Monoclinic InTeS from first principles

The starting structure is a calculated one from the Alexandria database (agm003608876).

The geometry is from r2SCAN (VASP, 450 eV cutoff) under symmetry constraints. Single-point runs followed with MVS (VASP). Values from PBEsol (VASP) and the machine-learned potential PET-OMAD-S follow a separate relaxation.

Computing times, on virtual CPUs of a shared AMD EPYC server
Method | k-points | One run
r2SCAN (VASP) | 5×6×4 | 2.8 min on 8 CPUs
PBEsol (VASP) | 5×6×4 | 3.9 min on 4 CPUs
MVS (VASP) | 5×6×4 | 3.7 min on 6 CPUs
revTPSS (VASP) | 5×6×4 | 2.7 min on 12 CPUs
HSE06 (VASP) | 3×4×2 | 11 min on 16 CPUs
PET-OMAD-S | n/a | under 1 s on 1 CPU
One run is the wall time to compute the 12-atom cell from scratch, at fixed geometry with those k-points, plus any analysis of its bands, orbitals and charges, which differs between methods.

The formation energy's elemental references include the S8 molecule. Optical values are for the mean permittivity over polarisations, from direct transitions, broadened by 0.1 eV or more, and lack excitons, local fields and phonons. They have a k-mesh of their own (8×8×6), which can leave them a few per cent off. Free electrons have Gaussian fillings of 0.2 eV here, and an assumed damping of 0.1 eV. In tests on known metals, the reflectance of orange or red light was typically 5 points off, but up to 30 in coloured ones such as copper and gold. In tests on known crystals, the index and extinction at 193 nm were typically 0.1 off, and at times 0.6. MVS is the meta-GGA “made very simple”, a forerunner of SCAN.

The crystal is monoclinic (P21/c). Its primitive cell in extended XYZ format, in Å:
12
Lattice="7.1826 0 0.0507 0 5.3273 0 -0.0781 0 8.8141" pbc="T T T"
S 0.284 1.322 3.305
S 6.821 4.005 5.56
S 6.86 3.986 1.152
S 0.245 1.341 7.712
In 0.925 3.946 7.72
In 6.179 1.381 1.145
In 6.14 1.282 5.552
In 0.964 4.045 3.313
Te 3.455 0.993 1.061
Te 3.649 4.334 7.803
Te 3.688 3.657 3.396
Te 3.416 1.671 5.469

In has 4 S at 2.56 to 2.81 and 1 Te at 2.75 Å.

At 0 K, PET-OMAD-S finds no imaginary vibration in a supercell of 24 atoms.

Property | r2SCAN | PBEsol | PET-OMAD-S | MVS
Formation energy (eV/atom) | −0.491 | −0.355 | −0.371 | n/a
Volume per atom (Å³) | 28.11 | 26.96 | 26.63 | n/a
Reflectance at 589 nm (%) | 39.4 | 38.1 | n/a | 38.3
Refractive index at 589 nm | 3.49 | 2.56 | n/a | 3.98
Extinction coefficient at 193 nm | 1.94 | 2.21 | n/a | 1.88
Bulk modulus (GPa) | n/a | n/a | 38 | n/a

It has no band gap in r2SCAN.